Relaxed structures: Ni3ZnC

In Ni3ZnC, one Zn atom in 8 was replaced by Mg, Cu or Ga. All runs used one cell of 40 atoms, in which the atoms and the lattice relaxed.

Ni3ZnC (Pm-3m), relaxed in r2SCAN:
{"group": "Pm-3m", "cell": {"a": 3.732}, "sites": [["C", "1b", 0.5, 0.5, 0.5], ["Ni", "3c", 0, 0.5, 0.5], ["Zn", "1a", 0, 0, 0]]}

Ni3ZnC (Pm-3m), relaxed in r2SCAN+SOC:
{"group": "Pm-3m", "cell": {"a": 3.732}, "sites": [["C", "1b", 0.5, 0.5, 0.5], ["Ni", "3c", 0, 0.5, 0.5], ["Zn", "1a", 0, 0, 0]]}

Mg substituting for Zn in Ni3ZnC (Pm-3m), 1 in 8, relaxed in r2SCAN:
{"group": "Pm-3m", "cell": {"a": 7.48}, "sites": [["C", "8g", 0.2478, 0.2478, 0.2478], ["Mg", "1a", 0, 0, 0], ["Ni", "12i", 0, 0.2632, 0.2632], ["Ni", "12j", 0.2493, 0.2493, 0.5], ["Zn", "1b", 0.5, 0.5, 0.5], ["Zn", "3c", 0, 0.5, 0.5], ["Zn", "3d", 0, 0, 0.5]]}

Mg substituting for Zn in Ni3ZnC (Pm-3m), 1 in 8, relaxed in PBEsol:
{"group": "Pm-3m", "cell": {"a": 7.456}, "sites": [["C", "8g", 0.2479, 0.2479, 0.2479], ["Mg", "1a", 0, 0, 0], ["Ni", "12i", 0, 0.263, 0.263], ["Ni", "12j", 0.2496, 0.2496, 0.5], ["Zn", "1b", 0.5, 0.5, 0.5], ["Zn", "3c", 0, 0.5, 0.5], ["Zn", "3d", 0, 0, 0.5]]}

Mg substituting for Zn in Ni3ZnC (Pm-3m), 1 in 8, relaxed in r2SCAN+SOC:
{"group": "Pm-3m", "cell": {"a": 7.481}, "sites": [["C", "8g", 0.2477, 0.2477, 0.2477], ["Mg", "1a", 0, 0, 0], ["Ni", "12i", 0, 0.2635, 0.2635], ["Ni", "12j", 0.2491, 0.2491, 0.5], ["Zn", "1b", 0.5, 0.5, 0.5], ["Zn", "3c", 0, 0.5, 0.5], ["Zn", "3d", 0, 0, 0.5]]}

Cu substituting for Zn in Ni3ZnC (Pm-3m), 1 in 8, relaxed in r2SCAN:
{"group": "Pm-3m", "cell": {"a": 7.462}, "sites": [["C", "8g", 0.2488, 0.2488, 0.2488], ["Cu", "1a", 0, 0, 0], ["Ni", "12i", 0, 0.2576, 0.2576], ["Ni", "12j", 0.2467, 0.2467, 0.5], ["Zn", "1b", 0.5, 0.5, 0.5], ["Zn", "3c", 0, 0.5, 0.5], ["Zn", "3d", 0, 0, 0.5]]}

Cu substituting for Zn in Ni3ZnC (Pm-3m), 1 in 8, relaxed in PBEsol:
{"group": "Pm-3m", "cell": {"a": 7.433}, "sites": [["C", "8g", 0.2494, 0.2494, 0.2494], ["Cu", "1a", 0, 0, 0], ["Ni", "12i", 0, 0.2525, 0.2525], ["Ni", "12j", 0.2491, 0.2491, 0.5], ["Zn", "1b", 0.5, 0.5, 0.5], ["Zn", "3c", 0, 0.5, 0.5], ["Zn", "3d", 0, 0, 0.5]]}

Cu substituting for Zn in Ni3ZnC (Pm-3m), 1 in 8, relaxed in r2SCAN+SOC:
{"group": "Pm-3m", "cell": {"a": 7.462}, "sites": [["C", "8g", 0.2487, 0.2487, 0.2487], ["Cu", "1a", 0, 0, 0], ["Ni", "12i", 0, 0.2584, 0.2584], ["Ni", "12j", 0.2461, 0.2461, 0.5], ["Zn", "1b", 0.5, 0.5, 0.5], ["Zn", "3c", 0, 0.5, 0.5], ["Zn", "3d", 0, 0, 0.5]]}

Ga substituting for Zn in Ni3ZnC (Pm-3m), 1 in 8, relaxed in r2SCAN:
{"group": "Pm-3m", "cell": {"a": 7.468}, "sites": [["C", "8g", 0.2506, 0.2506, 0.2506], ["Ga", "1a", 0, 0, 0], ["Ni", "12i", 0, 0.2449, 0.2449], ["Ni", "12j", 0.2516, 0.2516, 0.5], ["Zn", "1b", 0.5, 0.5, 0.5], ["Zn", "3c", 0, 0.5, 0.5], ["Zn", "3d", 0, 0, 0.5]]}

Ga substituting for Zn in Ni3ZnC (Pm-3m), 1 in 8, relaxed in PBEsol:
{"group": "Pm-3m", "cell": {"a": 7.443}, "sites": [["C", "8g", 0.2506, 0.2506, 0.2506], ["Ga", "1a", 0, 0, 0], ["Ni", "12i", 0, 0.2456, 0.2456], ["Ni", "12j", 0.2512, 0.2512, 0.5], ["Zn", "1b", 0.5, 0.5, 0.5], ["Zn", "3c", 0, 0.5, 0.5], ["Zn", "3d", 0, 0, 0.5]]}

Ga substituting for Zn in Ni3ZnC (Pm-3m), 1 in 8, relaxed in r2SCAN+SOC:
{"group": "Pm-3m", "cell": {"a": 7.469}, "sites": [["C", "8g", 0.2506, 0.2506, 0.2506], ["Ga", "1a", 0, 0, 0], ["Ni", "12i", 0, 0.2446, 0.2446], ["Ni", "12j", 0.2518, 0.2518, 0.5], ["Zn", "1b", 0.5, 0.5, 0.5], ["Zn", "3c", 0, 0.5, 0.5], ["Zn", "3d", 0, 0, 0.5]]}
